Crystal record: SrB2PbO6 (R-3)

The starting structure is a calculated one, made by putting other elements into a structure from the Materials Project or the Crystallography Open Database and relaxing it with the learned potential PET-OMat.

Method
HSE06: hybrid DFT (VASP), gave the structure
r2SCAN: meta-GGA DFT (VASP), relaxed for itself
MACE-MPA-0: machine-learned potential, relaxed for itself

Computing times, on virtual CPUs of a shared Intel Xeon server
Method | k-points | One run
HSE06 (VASP) | 3×3×3 | 5.9 min on 4 CPUs
r2SCAN (VASP) | 6×6×6 | 3.1 min on 1 CPU
r2SCAN+D3(BJ) (VASP) | 6×6×6 | 4 min on 1 CPU
r2SCANh (VASP) | 3×3×3 | 6.1 min on 2 CPUs
MACE-MPA-0 | n/a | under 1 s on 1 CPU
One run is the wall time to compute the 10-atom cell from scratch, at fixed geometry with those k-points, plus any analysis of its bands, orbitals and charges, which differs between methods. Semilocal runs correct the energies, forces and stresses of HSE06 (VASP) for a coarse k-mesh, and a single run's time leaves them out.

Spin-orbit coupling is left out of the properties listed below, though the crystal holds Pb. The HSE06 k-mesh is coarse, which can put its gap about 0.05 eV off.

Properties
Band gap (eV): HSE06 gives 3.74, r2SCAN gives 2.50
Formation energy (eV/atom): HSE06 gives −2.245, r2SCAN gives −2.372, MACE-MPA-0 gives −2.320
Volume per atom (Å³): HSE06 gives 12.61, r2SCAN gives 12.69, MACE-MPA-0 gives 13.15
Bulk modulus (GPa): MACE-MPA-0 gives 92
Harmonic-mean electron mass (m_e): r2SCAN gives 0.848
Harmonic-mean hole mass (m_e): r2SCAN gives 2.38

In HSE06 the gap is indirect; the conduction edge is mainly Pb s and O p.

Stability
At 0 K, MACE-MPA-0 finds no imaginary vibration in a supercell of 80 atoms.

Structure
{"space_group": "R-3 (No. 148, hexagonal axes)", "abc_angstrom": [5.024, 5.024, 17.31], "angles": [90, 90, 120], "sites": [["B", "6c", 0, 0, 0.2369], ["O", "18f", 0.0313, 0.2879, 0.2401], ["Sr", "3a", 0, 0, 0], ["Pb", "3b", 0, 0, 0.5]]}

Sr has 6 O at 2.54 Å; B has 3 O at 1.38 Å; Pb has 6 O at 2.16 Å.